Relaxed structures: SnSiO4

One point defect at a time was put into SnSiO4: O vacancy (4-fold site); O vacancy (3-fold site); Si vacancy. The perfect cell has 24 atoms. Its lattice was held, and the atoms relaxed.

A neutral O vacancy (4-fold site) in SnSiO4 (P-421m), 24-atom cell, relaxed in PBEsol (VASP):
23
Lattice="-4.4734 4.4734 0 -4.4734 -4.4734 0 4.4734 0 5.9407" pbc="T T T"
Sn -4.859 2.622 0.741
Sn -4.475 -2.235 0.785
O -3.043 -3.667 0.902
O -5.885 -0.825 0.946
O -2.919 0.682 0.959
Si -6.687 -0.023 2.308
O -5.359 1.334 2.337
O -3.571 3.123 2.337
O -3.526 -1.348 2.382
Si -2.36 0.123 2.424
O -0.889 1.289 2.382
O -1.355 -0.882 3.475
O -1.294 3.53 3.536
Si -0.007 -2.23 3.602
O -3.185 0.948 3.644
O 1.373 0.864 3.558
Si 0.081 2.156 3.659
O -0.854 -2.998 5.002
O -3.581 -1.496 5.014
O 0.761 -1.382 5.002
O -0.741 1.345 5.014
Sn -2.181 -0.056 5.182
Sn 2.301 -0.064 5.181

A neutral O vacancy (3-fold site) in SnSiO4 (P-421m), 24-atom cell, relaxed in PBEsol (VASP):
23
Lattice="-4.4734 4.4734 0 -4.4734 -4.4734 0 4.4734 0 5.9407" pbc="T T T"
Sn -4.377 -2.333 0.843
Sn -4.567 2.33 0.8
O -7.446 0.736 0.88
O -3.134 0.898 0.866
O -5.828 -0.882 0.961
O -1.511 -0.726 0.952
Si -2.381 0.144 2.221
Si -6.712 0.002 2.253
O -3.522 -1.301 2.428
O -0.936 1.285 2.428
O -5.42 1.421 2.447
O -3.658 3.183 2.447
O -3.142 0.905 3.541
O -1.354 3.59 3.53
O 1.289 0.948 3.567
Si 0.159 -2.396 3.679
Si -0.037 2.274 3.709
Sn -1.86 -0.377 4.898
O -0.794 -3.059 5.04
O 0.823 -1.443 5.04
O -3.73 -1.34 5.044
O -0.897 1.494 5.044
Sn 2.204 0.032 5.116

A neutral Si vacancy in SnSiO4 (P-421m), 24-atom cell, spin-polarized, relaxed in PBEsol (VASP):
23
Lattice="-4.4734 4.4734 0 -4.4734 -4.4734 0 4.4734 0 5.9407" pbc="T T T"
Sn -4.482 2.236 0.765
O -3.115 -3.707 0.931
Sn -4.482 -2.237 0.928
O -5.848 -0.768 0.931
O -1.351 -0.736 0.878
O -3.139 0.735 0.878
Si -6.718 -0.001 2.231
Si -2.245 -0.001 2.231
O -3.392 -1.273 2.32
O -1.098 1.272 2.32
O -5.419 1.362 2.421
O -3.544 3.11 2.421
O -1.278 -0.885 3.525
O 1.325 0.829 3.451
O -3.212 0.884 3.525
O -1.342 3.643 3.451
Si -0.008 -2.237 3.694
O -0.811 -3.044 5.057
O 0.795 -1.43 5.057
Sn -2.245 -0.001 5.128
Sn 2.228 -0.001 5.11
O -3.412 -1.575 5.18
O -1.077 1.574 5.18
